Relaxed structures: RhPCl2

In RhPCl2, a fraction x of the Cl atoms was replaced by I. Every composition used one cell of 12 atoms with 6 of these sites, and the atoms and the lattice relaxed.

RhPCl2 (P3m1), relaxed in r2SCAN+D3(BJ) (our DFT code):
{"group": "P3m1", "cell": {"a": 3.456, "c": 7.615}, "sites": [["Cl", "1b", "1/3", "2/3", 0.2158], ["Cl", "1c", "2/3", "1/3", 0.6026], ["P", "1c", "2/3", "1/3", 0.8667], ["Rh", "1a", 0, 0, 0.0038]]}

RhPCl2 (P3m1), relaxed in LDA (our DFT code):
{"group": "P3m1", "cell": {"a": 3.42, "c": 7.428}, "sites": [["Cl", "1b", "1/3", "2/3", 0.2183], ["Cl", "1c", "2/3", "1/3", 0.5966], ["P", "1c", "2/3", "1/3", 0.8673], ["Rh", "1a", 0, 0, 0.0068]]}

RhPCl2 (P3m1), relaxed in HSE06+D3(BJ) (VASP):
{"group": "P3m1", "cell": {"a": 3.429, "c": 7.5}, "sites": [["Cl", "1b", "1/3", "2/3", 0.2156], ["Cl", "1c", "2/3", "1/3", 0.601], ["P", "1c", "2/3", "1/3", 0.8662], ["Rh", "1a", 0, 0, 0.0062]]}

Rh3P3ICl5 (P31m), relaxed in rVV10 (Quantum ESPRESSO):
{"group": "P31m", "cell": {"a": 6.152, "c": 7.927}, "sites": [["Cl", "2b", "1/3", "2/3", 0.3833], ["Cl", "3c", 0, 0.3355, 0.7892], ["I", "1a", 0, 0, 0.4361], ["P", "1a", 0, 0, 0.1305], ["P", "2b", "1/3", "2/3", 0.1247], ["Rh", "3c", 0, 0.668, 0.9943]]}

Rh3P3ICl5 (P31m), relaxed in LDA (our DFT code):
{"group": "P31m", "cell": {"a": 5.972, "c": 7.771}, "sites": [["Cl", "2b", "1/3", "2/3", 0.3819], ["Cl", "3c", 0, 0.3348, 0.7928], ["I", "1a", 0, 0, 0.4365], ["P", "1a", 0, 0, 0.1296], ["P", "2b", "1/3", "2/3", 0.1233], ["Rh", "3c", 0, 0.6682, 0.9928]]}

Rh3P3ICl5 (P31m), relaxed in HSE06+D3(BJ) (VASP):
{"group": "P31m", "cell": {"a": 5.985, "c": 7.805}, "sites": [["Cl", "2b", "1/3", "2/3", 0.38], ["Cl", "3c", 0, 0.3356, 0.7937], ["I", "1a", 0, 0, 0.4324], ["P", "1a", 0, 0, 0.1303], ["P", "2b", "1/3", "2/3", 0.1253], ["Rh", "3c", 0, 0.6676, 0.993]]}

Rh3P3I4Cl2 (Cm), relaxed in rVV10 (Quantum ESPRESSO):
{"group": "Cm", "cell": {"a": 6.396, "b": 11.104, "c": 8.439, "beta": 92.68}, "sites": [["Cl", "2a", 0.3501, 0, 0.1818], ["Cl", "2a", 0.48, 0.5, 0.6362], ["I", "4b", 0.3518, 0.3349, 0.2214], ["I", "4b", 0.4793, 0.1658, 0.5871], ["P", "2a", 0.4956, 0.5, 0.8816], ["P", "4b", 0.4987, 0.1678, 0.8776], ["Rh", "2a", 0.1696, 0.5, 0.9982], ["Rh", "4b", 0.1726, 0.1662, 0.9983]]}

Rh3P3I4Cl2 (Cm), relaxed in LDA (our DFT code):
{"group": "Cm", "cell": {"a": 6.221, "b": 10.785, "c": 8.176, "beta": 92.05}, "sites": [["Cl", "2a", 0.3465, 0, 0.1781], ["Cl", "2a", 0.4835, 0.5, 0.635], ["I", "4b", 0.3474, 0.3346, 0.22], ["I", "4b", 0.4845, 0.1664, 0.5848], ["P", "2a", 0.4955, 0.5, 0.883], ["P", "4b", 0.4996, 0.1681, 0.8793], ["Rh", "2a", 0.1679, 0.5, 0.0006], ["Rh", "4b", 0.1718, 0.1658, 0.0009]]}

Rh3P3I4Cl2 (Cm), relaxed in HSE06+D3(BJ) (VASP):
{"group": "Cm", "cell": {"a": 6.217, "b": 10.808, "c": 8.197, "beta": 92.93}, "sites": [["Cl", "2a", 0.3509, 0, 0.1805], ["Cl", "2a", 0.4776, 0.5, 0.6361], ["I", "4b", 0.3532, 0.3349, 0.2184], ["I", "4b", 0.477, 0.1659, 0.5875], ["P", "2a", 0.4949, 0.5, 0.8807], ["P", "4b", 0.4994, 0.1682, 0.8775], ["Rh", "2a", 0.1694, 0.5, 0.0007], ["Rh", "4b", 0.1741, 0.1653, 0.0009]]}

Rh3P3I5Cl (P31m), relaxed in rVV10 (Quantum ESPRESSO):
{"group": "P31m", "cell": {"a": 6.491, "c": 8.454}, "sites": [["Cl", "1a", 0, 0, 0.8168], ["I", "2b", "1/3", "2/3", 0.7809], ["I", "3c", 0, 0.6673, 0.4051], ["P", "3c", 0, 0.6641, 0.1153], ["Rh", "3c", 0, 0.3313, 0.9978]]}

Rh3P3I5Cl (P31m), relaxed in LDA (our DFT code):
{"group": "P31m", "cell": {"a": 6.304, "c": 8.172}, "sites": [["Cl", "1a", 0, 0, 0.8205], ["I", "2b", "1/3", "2/3", 0.7817], ["I", "3c", 0, 0.6664, 0.4079], ["P", "3c", 0, 0.6633, 0.1134], ["Rh", "3c", 0, 0.3305, 0.9951]]}

Rh3P3I5Cl (P31m), relaxed in HSE06+D3(BJ) (VASP):
{"group": "P31m", "cell": {"a": 6.312, "c": 8.172}, "sites": [["Cl", "1a", 0, 0, 0.8181], ["I", "2b", "1/3", "2/3", 0.7833], ["I", "3c", 0, 0.6667, 0.4055], ["P", "3c", 0, 0.6632, 0.116], ["Rh", "3c", 0, 0.3297, 0.9948]]}

RhPI2 (P3m1), relaxed in r2SCAN+D3(BJ) (our DFT code):
{"group": "P3m1", "cell": {"a": 3.751, "c": 8.475}, "sites": [["I", "1b", "1/3", "2/3", 0.6003], ["I", "1c", "2/3", "1/3", 0.2051], ["P", "1b", "1/3", "2/3", 0.8847], ["Rh", "1a", 0, 0, 0.9988]]}

RhPI2 (P3m1), relaxed in rVV10 (Quantum ESPRESSO):
{"group": "P3m1", "cell": {"a": 3.807, "c": 8.517}, "sites": [["I", "1b", "1/3", "2/3", 0.4049], ["I", "1c", "2/3", "1/3", 0.7893], ["P", "1b", "1/3", "2/3", 0.1158], ["Rh", "1a", 0, 0, 0.0011]]}

RhPI2 (P3m1), relaxed in LDA (our DFT code):
{"group": "P3m1", "cell": {"a": 3.703, "c": 8.183}, "sites": [["I", "1b", "1/3", "2/3", 0.4092], ["I", "1c", "2/3", "1/3", 0.7903], ["P", "1b", "1/3", "2/3", 0.1138], ["Rh", "1a", 0, 0, 0.9978]]}

RhPI2 (P3m1), relaxed in HSE06+D3(BJ) (VASP):
{"group": "P3m1", "cell": {"a": 3.717, "c": 8.203}, "sites": [["I", "1b", "1/3", "2/3", 0.5954], ["I", "1c", "2/3", "1/3", 0.207], ["P", "1b", "1/3", "2/3", 0.8838], ["Rh", "1a", 0, 0, 0.0027]]}
